Relaxed structures: InGa4As5

In InGa4As5, every As atom was replaced by P or Sb. Each began in the structure of InGa4As5, and the atoms and the lattice relaxed within its symmetry.

InGa4As5 (I-4m2), relaxed in r2SCAN:
{"group": "I-4m2", "cell": {"a": 4.066, "c": 28.836}, "sites": [["As", "2d", 0, 0.5, 0.75], ["As", "4f", 0, 0.5, 0.1531], ["As", "4f", 0, 0.5, 0.5565], ["Ga", "4e", 0, 0, 0.2015], ["Ga", "4e", 0, 0, 0.3955], ["In", "2a", 0, 0, 0]]}

InGa4P5 (I-4m2), relaxed in r2SCAN:
{"group": "I-4m2", "cell": {"a": 3.913, "c": 27.806}, "sites": [["Ga", "4e", 0, 0, 0.2016], ["Ga", "4e", 0, 0, 0.3951], ["In", "2a", 0, 0, 0], ["P", "2d", 0, 0.5, 0.75], ["P", "4f", 0, 0.5, 0.1533], ["P", "4f", 0, 0.5, 0.557]]}

InGa4Sb5 (I-4m2), relaxed in r2SCAN:
{"group": "I-4m2", "cell": {"a": 4.397, "c": 31.098}, "sites": [["Ga", "4e", 0, 0, 0.2014], ["Ga", "4e", 0, 0, 0.396], ["In", "2a", 0, 0, 0], ["Sb", "2d", 0, 0.5, 0.75], ["Sb", "4f", 0, 0.5, 0.1527], ["Sb", "4f", 0, 0.5, 0.5557]]}

InGa4P5 (I-4m2), held on the lattice of InGa4As5, relaxed in r2SCAN:
{"group": "I-4m2", "cell": {"a": 4.066, "c": 28.835}, "sites": [["Ga", "4e", 0, 0, 0.2016], ["Ga", "4e", 0, 0, 0.3954], ["In", "2a", 0, 0, 0], ["P", "2d", 0, 0.5, 0.75], ["P", "4f", 0, 0.5, 0.1531], ["P", "4f", 0, 0.5, 0.5566]]}
